Relaxed structures: PdSn4

In PdSn4, one Sn atom in 24 (site 3 of 3) was replaced by Sb or Pb. All runs used one cell of 30 atoms, in which the atoms and the lattice relaxed.

PdSn4 (C2/m), relaxed in HSE06:
{"group": "C2/m", "cell": {"a": 9.097, "b": 9.21, "c": 5.734, "beta": 92.02}, "sites": [["Pd", "4g", 0, 0.2506, 0], ["Sn", "4i", 0.0716, 0.5, 0.7464], ["Sn", "4i", 0.0781, 0, 0.2575], ["Sn", "8j", 0.2449, 0.1747, 0.7419]]}

Sb substituting for Sn (site 3 of 3) in PdSn4 (C2/m), 1 in 24, relaxed in PBEsol:
30
Lattice="-6.4697 -0.012 5.595 -0.012 -6.4697 5.595 6.5178 6.5178 5.6377" pbc="T T T"
Sn 1.116 -2.113 4.202
Sn -2.125 -1.107 4.166
Sn 2.139 1.121 4.193
Pd -3.242 -3.237 5.596
Pd -6.466 -0.013 5.596
Pd -0.004 0.012 5.642
Pd 3.276 3.263 5.612
Sn -2.149 -5.378 7.021
Sn 1.078 -4.336 7.037
Sn -1.107 -2.151 7.037
Sn -4.342 -1.113 7.025
Sn 2.146 -1.083 7.049
Sb -2.14 1.089 7.027
Sn 4.36 1.131 7.045
Sn 1.133 2.17 7.041
Sn 5.404 4.369 7.055
Sn -4.348 -5.366 9.761
Sn -1.09 -4.319 9.777
Sn 1.133 -2.096 9.789
Sn -2.12 -1.102 9.788
Sn 4.381 -1.065 9.79
Sn 2.164 1.152 9.79
Sn -1.065 2.164 9.775
Sn 5.408 2.179 9.802
Sn 1.16 4.389 9.792
Pd -3.229 -3.245 11.236
Pd 0.022 0.035 11.207
Sn -1.071 -2.108 12.636
Sn 2.159 -1.07 12.64
Sn 1.128 2.163 12.65

Sb substituting for Sn (site 3 of 3) in PdSn4 (C2/m), 1 in 24, relaxed in HSE06:
30
Lattice="-6.5431 -0.0306 5.7789 -0.0306 -6.5431 5.7789 6.3989 6.3989 5.5782" pbc="T T T"
Sn 2.008 1.055 4.219
Sn 1.084 -2.172 4.297
Sn -2.161 -1.211 4.266
Pd 3.187 3.166 5.642
Pd -3.294 -3.282 5.785
Pd -0.081 -0.061 5.765
Pd -6.539 -0.037 5.785
Sn 4.299 1.042 7.097
Sn 1.059 2.111 7.119
Sn 5.31 4.274 7.083
Sn -2.167 -5.423 7.217
Sn 1.053 -4.415 7.222
Sn -1.159 -2.203 7.222
Sn -4.41 -1.153 7.246
Sn 2.093 -1.163 7.177
Sb -2.208 1.048 7.17
Sn 4.292 -1.312 9.901
Sn 1.945 1.036 9.901
Sn -1.269 1.987 9.946
Sn 5.209 1.953 9.891
Sn 1.031 4.287 9.879
Sn -4.498 -5.448 10.045
Sn -1.247 -4.503 10.033
Sn 1.053 -2.204 9.972
Sn -2.232 -1.278 9.998
Pd -0.121 -0.1 11.421
Pd -3.348 -3.368 11.544
Sn -1.176 -2.228 12.897
Sn 2.047 -1.209 12.859
Sn 0.988 2.023 12.862

Pb substituting for Sn (site 3 of 3) in PdSn4 (C2/m), 1 in 24, relaxed in PBEsol:
30
Lattice="-6.5244 -0.0258 5.7665 -0.0258 -6.5244 5.7665 6.3425 6.3425 5.5214" pbc="T T T"
Sn 1.04 -2.209 4.225
Sn 2.041 1.028 4.167
Sn -2.191 -1.17 4.267
Pd -0.03 -0.078 5.634
Pd 3.133 3.139 5.615
Sn 5.238 4.271 7.034
Sn 2.042 -1.207 7.127
Sn 4.266 1.016 7.069
Sn 1.059 2.033 7.108
Sn -2.132 -5.381 7.224
Sn 1.089 -4.399 7.17
Sn -1.15 -2.16 7.17
Sn -4.472 -1.223 7.215
Pb -2.185 1.064 7.204
Sn 5.186 1.936 9.832
Sn 0.95 4.2 9.827
Sn 0.982 -2.268 9.919
Sn 4.184 -1.292 9.865
Sn -2.247 -1.235 9.934
Sn 1.957 0.935 9.865
Sn -4.445 -5.466 10.034
Sn -1.227 -4.476 9.999
Sn -1.232 2.018 10.01
Pd 6.306 -0.173 11.274
Pd 3.077 3.057 11.274
Pd -3.353 -3.305 11.4
Pd -0.136 -0.142 11.382
Sn 1.971 -1.278 12.821
Sn 0.996 1.963 12.8
Sn -1.242 -2.216 12.874

Pb substituting for Sn (site 3 of 3) in PdSn4 (C2/m), 1 in 24, relaxed in HSE06:
30
Lattice="-6.5341 -0.0054 5.8413 -0.0054 -6.5341 5.8413 6.3658 6.3658 5.6312" pbc="T T T"
Sn 2.049 1.064 4.223
Sn 1.07 -2.194 4.283
Sn -2.172 -1.161 4.331
Pd -0.011 -0.065 5.71
Pd 3.15 3.158 5.712
Sn 2.04 -1.224 7.231
Sn 4.316 1.052 7.197
Sn 1.1 2.014 7.231
Sn 5.224 4.32 7.169
Sn -2.099 -5.364 7.329
Sn 1.124 -4.418 7.27
Sn -1.153 -2.141 7.27
Sn -4.516 -1.252 7.314
Pb -2.16 1.105 7.314
Sn 4.235 -1.285 10.021
Sn 1.979 0.97 10.021
Sn 5.213 1.948 9.996
Sn 0.975 4.239 9.994
Sn -1.213 -4.477 10.132
Sn 1.034 -2.231 10.058
Sn -2.206 -1.221 10.064
Sn -4.431 -5.441 10.172
Sn -1.233 2.032 10.168
Pd 6.348 -0.154 11.456
Pd 3.11 3.084 11.456
Pd -3.335 -3.281 11.551
Pd -0.112 -0.119 11.554
Sn 1.96 -1.304 13.029
Sn 1.05 1.954 13.01
Sn -1.255 -2.17 13.073
